Computed properties of Sn3MoS8 (R3m)

This crystal was derived from WS2 (R3m) by replacing 25% of the W by Mo in an ordered pattern, then replacing W by Sn.

We optimised the atoms and lattice with plane-wave PBE+D3(BJ) in GPAW, keeping the symmetry. We then ran r2SCAN+rVV10 (VASP) on the result.

Computing times, on virtual CPUs of a shared server
Method | k-points | One run
PBE+D3(BJ) (GPAW) | 6×6×6 | 3.3 min on 8 CPUs
r2SCAN+rVV10 (VASP) | 6×6×6 | not given
HSE06 (VASP) | 3×3×3 | not given
One run is the wall time to compute the 12-atom cell from scratch, at fixed geometry with those k-points, plus any analysis of its bands, orbitals and charges, which differs between methods.

The density of states is a broadened average over interpolated bands, and can be 20% or more from the value at the Fermi level itself. The formation energy's elemental references include the S8 molecule.

The crystal is trigonal (R3m). Its primitive cell in POSCAR format:
Sn3MoS8
1.0
-3.5673 6.1787 0
-3.5673 -6.1787 0
0 4.1192 5.6755
S Mo Sn
8 1 3
Direct
0.9429 0.0571 0.7331
0.9429 0.6189 0.7331
0.3811 0.0571 0.7331
0.436 0.564 0.692
0.2454 0.7546 0.2637
0.2119 0.2458 0.2797
0.7542 0.7881 0.2797
0.7542 0.2458 0.2797
0.9872 0.0128 0.0383
0.0078 0.4944 0.9811
0.5056 0.9922 0.9811
0.5056 0.4944 0.9811

Method | Formation energy (eV/atom) | Volume per atom (Å³) | Density of states within 0.4 eV of E_F (states/eV per atom)
PBE+D3(BJ) | −0.345 | 20.85 | 0.34
r2SCAN+rVV10 | n/a | n/a | 0.30

It has no band gap in PBE+D3(BJ), and the states at the Fermi level are mainly S p and Mo d. Local-orbital optB88-vdW in the program SIESTA disagrees on the volume per atom, giving 22.64 Å³.